Relaxed structures: Ge3Si

In strained Ge3Si, one Ge atom in 48 (site 3 of 3) was replaced by Al, P or Sb. All runs used one cell of 64 atoms, in which the atoms and the lattice normal to the strained plane relaxed.

Ge3Si (Pmm2), under -3% of biaxial strain in the (100) plane ({110} on the underlying cubic axes), relaxed in PBEsol:
{"group": "Pmm2", "cell": {"a": 3.858, "b": 4.035, "c": 5.441}, "sites": [["Ge", "1a", 0, 0, 0.9959], ["Ge", "1b", 0, 0.5, 0.7476], ["Ge", "1c", 0.5, 0, 0.26], ["Si", "1d", 0.5, 0.5, 0.4964]]}

Al substituting for Ge (site 3 of 3) in Ge3Si (Pmm2), under -3% of biaxial strain in the (100) plane ({110} on the underlying cubic axes), 1 in 48, relaxed in PBEsol:
{"group": "Fmm2", "cell": {"a": 15.43, "b": 16.123, "c": 21.763}, "sites": [["Al", "4a", 0, 0, 0.3119], ["Ge", "4a", 0, 0, 0.0623], ["Ge", "4a", 0, 0, 0.5619], ["Ge", "4a", 0, 0, 0.8119], ["Ge", "8b", 0.25, 0.25, 0.0617], ["Ge", "8b", 0.25, 0.25, 0.3121], ["Ge", "8c", 0, 0.1243, 0.8738], ["Ge", "8c", 0, 0.125, 0.1247], ["Ge", "8c", 0, 0.125, 0.3734], ["Ge", "8c", 0, 0.1251, 0.6241], ["Ge", "8c", 0, 0.2496, 0.062], ["Ge", "8c", 0, 0.2496, 0.8128], ["Ge", "8d", 0.2496, 0, 0.5618], ["Ge", "8d", 0.2498, 0, 0.8116], ["Ge", "16e", 0.1238, 0.1261, 0.4401], ["Ge", "16e", 0.1251, 0.1251, 0.6901], ["Ge", "16e", 0.1251, 0.1248, 0.9397], ["Ge", "16e", 0.1262, 0.1248, 0.1897], ["Ge", "16e", 0.2493, 0.1248, 0.3742], ["Ge", "16e", 0.2494, 0.1254, 0.6236], ["Si", "8d", 0.1246, 0, 0.7493], ["Si", "8d", 0.1247, 0, 0.4986], ["Si", "8d", 0.125, 0, 0.9992], ["Si", "8d", 0.1262, 0, 0.2484], ["Si", "16e", 0.1247, 0.2497, 0.2494], ["Si", "16e", 0.1252, 0.2494, 0.9993]]}

P substituting for Ge (site 3 of 3) in Ge3Si (Pmm2), under -3% of biaxial strain in the (100) plane ({110} on the underlying cubic axes), 1 in 48, relaxed in PBEsol:
{"group": "Fmm2", "cell": {"a": 15.43, "b": 16.144, "c": 21.763}, "sites": [["Ge", "4a", 0, 0, 0.0617], ["Ge", "4a", 0, 0, 0.562], ["Ge", "4a", 0, 0, 0.8119], ["Ge", "8b", 0.25, 0.25, 0.0621], ["Ge", "8b", 0.25, 0.25, 0.3118], ["Ge", "8c", 0, 0.1244, 0.373], ["Ge", "8c", 0, 0.1248, 0.6241], ["Ge", "8c", 0, 0.1253, 0.1233], ["Ge", "8c", 0, 0.1254, 0.8745], ["Ge", "8c", 0, 0.2493, 0.5617], ["Ge", "8c", 0, 0.2497, 0.811], ["Ge", "8d", 0.2487, 0, 0.3124], ["Ge", "8d", 0.2495, 0, 0.062], ["Ge", "16e", 0.1231, 0.1251, 0.1907], ["Ge", "16e", 0.1249, 0.1253, 0.9402], ["Ge", "16e", 0.1252, 0.1248, 0.6898], ["Ge", "16e", 0.1256, 0.1236, 0.4393], ["Ge", "16e", 0.249, 0.1243, 0.1247], ["Ge", "16e", 0.2493, 0.1253, 0.8739], ["P", "4a", 0, 0, 0.3122], ["Si", "8d", 0.1215, 0, 0.2505], ["Si", "8d", 0.1249, 0, 0.9989], ["Si", "8d", 0.1251, 0, 0.4995], ["Si", "8d", 0.1259, 0, 0.7489], ["Si", "16e", 0.1246, 0.2491, 0.4987], ["Si", "16e", 0.1253, 0.2495, 0.7489]]}

Sb substituting for Ge (site 3 of 3) in Ge3Si (Pmm2), under -3% of biaxial strain in the (100) plane ({110} on the underlying cubic axes), 1 in 48, relaxed in PBEsol:
{"group": "Fmm2", "cell": {"a": 15.43, "b": 16.243, "c": 21.763}, "sites": [["Ge", "4a", 0, 0, 0.0614], ["Ge", "4a", 0, 0, 0.5625], ["Ge", "4a", 0, 0, 0.8121], ["Ge", "8b", 0.25, 0.25, 0.0624], ["Ge", "8b", 0.25, 0.25, 0.312], ["Ge", "8c", 0, 0.1239, 0.8742], ["Ge", "8c", 0, 0.1248, 0.1232], ["Ge", "8c", 0, 0.1252, 0.6239], ["Ge", "8c", 0, 0.1354, 0.3789], ["Ge", "8c", 0, 0.2467, 0.8107], ["Ge", "8c", 0, 0.2499, 0.5619], ["Ge", "8d", 0.2481, 0, 0.8125], ["Ge", "8d", 0.2499, 0, 0.0618], ["Ge", "16e", 0.1249, 0.1247, 0.69], ["Ge", "16e", 0.1251, 0.1249, 0.94], ["Ge", "16e", 0.1253, 0.1266, 0.1888], ["Ge", "16e", 0.1274, 0.1256, 0.4416], ["Ge", "16e", 0.2491, 0.1249, 0.6236], ["Ge", "16e", 0.2498, 0.1253, 0.8737], ["Sb", "4a", 0, 0, 0.3141], ["Si", "8d", 0.1241, 0, 0.7488], ["Si", "8d", 0.1246, 0, 0.4994], ["Si", "8d", 0.1252, 0, 0.9987], ["Si", "8d", 0.1325, 0, 0.2448], ["Si", "16e", 0.1255, 0.249, 0.9995], ["Si", "16e", 0.1256, 0.2495, 0.7487]]}
